Relaxed structures: LiLa4AuO8

A uniaxial stress strained LiLa4AuO8 along [001]. Positive strain is tensile. The atoms and the rest of the lattice relaxed, so that the only stress is the imposed one.

LiLa4AuO8 (Cmmm), relaxed in r2SCAN+D3(BJ) (VASP):
{"group": "Cmmm", "cell": {"a": 5.73, "b": 12.405, "c": 5.728}, "sites": [["Au", "2d", 0, 0, 0.5], ["La", "4i", 0, 0.1488, 0], ["La", "4j", 0, 0.3507, 0.5], ["Li", "2b", 0, 0.5, 0], ["O", "8m", 0.25, 0.25, 0.2493], ["O", "8o", 0.2488, 0, 0.2514]]}

LiLa4AuO8 (Cmmm), +1.5% uniaxial strain along [001], relaxed in PBEsol (Quantum ESPRESSO):
{"group": "Cmmm", "cell": {"a": 5.698, "b": 12.324, "c": 5.8}, "sites": [["Au", "2d", 0, 0, 0.5], ["La", "4i", 0, 0.1491, 0], ["La", "4j", 0, 0.3502, 0.5], ["Li", "2b", 0, 0.5, 0], ["O", "8m", 0.25, 0.25, 0.249], ["O", "8o", 0.248, 0, 0.2529]]}

LiLa4AuO8 (Cmmm), +3% uniaxial strain along [001], relaxed in PBEsol (Quantum ESPRESSO):
{"group": "Cmmm", "cell": {"a": 5.683, "b": 12.281, "c": 5.886}, "sites": [["Au", "2d", 0, 0, 0.5], ["La", "4i", 0, 0.1495, 0], ["La", "4j", 0, 0.3499, 0.5], ["Li", "2b", 0, 0.5, 0], ["O", "8m", 0.25, 0.25, 0.2487], ["O", "8o", 0.2476, 0, 0.2543]]}

LiLa4AuO8 (Cmmm), +4.5% uniaxial strain along [001], relaxed in PBEsol (Quantum ESPRESSO):
{"group": "Cmmm", "cell": {"a": 5.67, "b": 12.241, "c": 5.972}, "sites": [["Au", "2d", 0, 0, 0.5], ["La", "4i", 0, 0.1499, 0], ["La", "4j", 0, 0.3497, 0.5], ["Li", "2b", 0, 0.5, 0], ["O", "8m", 0.25, 0.25, 0.2483], ["O", "8o", 0.2473, 0, 0.256]]}

LiLa4AuO8 (Cmmm), +4.5% uniaxial strain along [001], relaxed in r2SCAN+D3(BJ) (VASP):
{"group": "Cmmm", "cell": {"a": 5.687, "b": 12.274, "c": 5.987}, "sites": [["Au", "2d", 0, 0, 0.5], ["La", "4i", 0, 0.1498, 0], ["La", "4j", 0, 0.3498, 0.5], ["Li", "2b", 0, 0.5, 0], ["O", "8m", 0.25, 0.25, 0.2484], ["O", "8o", 0.2474, 0, 0.2555]]}

LiLa4AuO8 (Cmmm), +4.5% uniaxial strain along [001], other dimensions held, relaxed in PBEsol (Quantum ESPRESSO):
{"group": "Cmmm", "cell": {"a": 5.714, "b": 12.367, "c": 5.972}, "sites": [["Au", "2d", 0, 0, 0.5], ["La", "4i", 0, 0.1504, 0], ["La", "4j", 0, 0.3493, 0.5], ["Li", "2b", 0, 0.5, 0], ["O", "8m", 0.25, 0.25, 0.2483], ["O", "8o", 0.2466, 0, 0.2565]]}
